Relaxed structures: Au3AsTe4

Biaxial strain was applied to Au3AsTe4 in the (001) plane. Positive strain is tensile. Indices refer to the conventional cell of the ordered crystal (I-42m). The atoms and the rest of the lattice relaxed, so that the only stress is the imposed one.

Au3AsTe4 (I-42m), relaxed in r2SCAN+D4:
{"group": "I-42m", "cell": {"a": 6.254, "c": 12.387}, "sites": [["As", "2b", 0, 0, 0.5], ["Au", "2a", 0, 0, 0], ["Au", "4d", 0, 0.5, 0.25], ["Te", "8i", 0.2497, 0.2497, 0.8737]]}

Au3AsTe4 (I-42m), +0.75% biaxial strain in the (001) plane, relaxed in r2SCAN:
{"group": "I-42m", "cell": {"a": 6.327, "c": 12.294}, "sites": [["As", "2b", 0, 0, 0.5], ["Au", "2a", 0, 0, 0], ["Au", "4d", 0, 0.5, 0.25], ["Te", "8i", 0.2496, 0.2496, 0.8735]]}

Au3AsTe4 (I-42m), +0.75% biaxial strain in the (001) plane, relaxed in PBEsol:
{"group": "I-42m", "cell": {"a": 6.285, "c": 12.183}, "sites": [["As", "2b", 0, 0, 0.5], ["Au", "2a", 0, 0, 0], ["Au", "4d", 0, 0.5, 0.25], ["Te", "8i", 0.2477, 0.2477, 0.8728]]}

Au3AsTe4 (I-42m), +0.75% biaxial strain in the (001) plane, relaxed in r2SCAN+D4:
{"group": "I-42m", "cell": {"a": 6.301, "c": 12.236}, "sites": [["As", "2b", 0, 0, 0.5], ["Au", "2a", 0, 0, 0], ["Au", "4d", 0, 0.5, 0.25], ["Te", "8i", 0.2498, 0.2498, 0.8735]]}

Au3AsTe4 (I-42m), +0.75% biaxial strain in the (001) plane, relaxed in HSE06:
{"group": "I-42m", "cell": {"a": 6.324, "c": 12.245}, "sites": [["As", "2b", 0, 0, 0.5], ["Au", "2a", 0, 0, 0], ["Au", "4d", 0, 0.5, 0.25], ["Te", "8i", 0.245, 0.245, 0.3749]]}

Au3AsTe4 (I-42m), +1.5% biaxial strain in the (001) plane, relaxed in r2SCAN:
{"group": "I-42m", "cell": {"a": 6.374, "c": 12.144}, "sites": [["As", "2b", 0, 0, 0.5], ["Au", "2a", 0, 0, 0], ["Au", "4d", 0, 0.5, 0.25], ["Te", "8i", 0.2497, 0.2497, 0.8733]]}

Au3AsTe4 (I-42m), +1.5% biaxial strain in the (001) plane, relaxed in PBEsol:
{"group": "I-42m", "cell": {"a": 6.332, "c": 12.03}, "sites": [["As", "2b", 0, 0, 0.5], ["Au", "2a", 0, 0, 0], ["Au", "4d", 0, 0.5, 0.25], ["Te", "8i", 0.2478, 0.2478, 0.8726]]}

Au3AsTe4 (I-42m), +1.5% biaxial strain in the (001) plane, relaxed in r2SCAN+D4:
{"group": "I-42m", "cell": {"a": 6.348, "c": 12.084}, "sites": [["As", "2b", 0, 0, 0.5], ["Au", "2a", 0, 0, 0], ["Au", "4d", 0, 0.5, 0.25], ["Te", "8i", 0.2498, 0.2498, 0.8734]]}

Au3AsTe4 (I-42m), +1.5% biaxial strain in the (001) plane, relaxed in HSE06:
{"group": "I-42m", "cell": {"a": 6.371, "c": 12.106}, "sites": [["As", "2b", 0, 0, 0.5], ["Au", "2a", 0, 0, 0], ["Au", "4d", 0, 0.5, 0.25], ["Te", "8i", 0.2446, 0.2446, 0.3747]]}

Au3AsTe4 (I-42m), +2.25% biaxial strain in the (001) plane, relaxed in r2SCAN:
{"group": "I-42m", "cell": {"a": 6.421, "c": 11.993}, "sites": [["As", "2b", 0, 0, 0.5], ["Au", "2a", 0, 0, 0], ["Au", "4d", 0, 0.5, 0.25], ["Te", "8i", 0.2498, 0.2498, 0.8732]]}

Au3AsTe4 (I-42m), +2.25% biaxial strain in the (001) plane, relaxed in PBEsol:
{"group": "I-42m", "cell": {"a": 6.378, "c": 11.877}, "sites": [["As", "2b", 0, 0, 0.5], ["Au", "2a", 0, 0, 0], ["Au", "4d", 0, 0.5, 0.25], ["Te", "8i", 0.2479, 0.2479, 0.8725]]}

Au3AsTe4 (I-42m), +2.25% biaxial strain in the (001) plane, relaxed in r2SCAN+D4:
{"group": "I-42m", "cell": {"a": 6.395, "c": 11.931}, "sites": [["As", "2b", 0, 0, 0.5], ["Au", "2a", 0, 0, 0], ["Au", "4d", 0, 0.5, 0.25], ["Te", "8i", 0.2499, 0.2499, 0.8732]]}

Au3AsTe4 (I-42m), +2.25% biaxial strain in the (001) plane, relaxed in HSE06:
{"group": "I-42m", "cell": {"a": 6.418, "c": 11.965}, "sites": [["As", "2b", 0, 0, 0.5], ["Au", "2a", 0, 0, 0], ["Au", "4d", 0, 0.5, 0.25], ["Te", "8i", 0.2442, 0.2442, 0.3745]]}

Au3AsTe4 (I-42m), +2.25% biaxial strain in the (001) plane, other dimensions held, relaxed in r2SCAN:
{"group": "I-42m", "cell": {"a": 6.421, "c": 12.445}, "sites": [["As", "2b", 0, 0, 0.5], ["Au", "2a", 0, 0, 0], ["Au", "4d", 0, 0.5, 0.25], ["Te", "8i", 0.2495, 0.2495, 0.8733]]}

Au3AsTe4 (I-42m), +2.25% biaxial strain in the (001) plane, other dimensions held, relaxed in PBEsol:
{"group": "I-42m", "cell": {"a": 6.378, "c": 12.336}, "sites": [["As", "2b", 0, 0, 0.5], ["Au", "2a", 0, 0, 0], ["Au", "4d", 0, 0.5, 0.25], ["Te", "8i", 0.2474, 0.2474, 0.8726]]}

Au3AsTe4 (I-42m), +2.25% biaxial strain in the (001) plane, other dimensions held, relaxed in r2SCAN+D4:
{"group": "I-42m", "cell": {"a": 6.395, "c": 12.387}, "sites": [["As", "2b", 0, 0, 0.5], ["Au", "2a", 0, 0, 0], ["Au", "4d", 0, 0.5, 0.25], ["Te", "8i", 0.2496, 0.2496, 0.8734]]}

Au3AsTe4 (I-42m), +2.25% biaxial strain in the (001) plane, other dimensions held, relaxed in HSE06:
{"group": "I-42m", "cell": {"a": 6.418, "c": 12.386}, "sites": [["As", "2b", 0, 0, 0.5], ["Au", "2a", 0, 0, 0], ["Au", "4d", 0, 0.5, 0.25], ["Te", "8i", 0.2444, 0.2444, 0.3749]]}
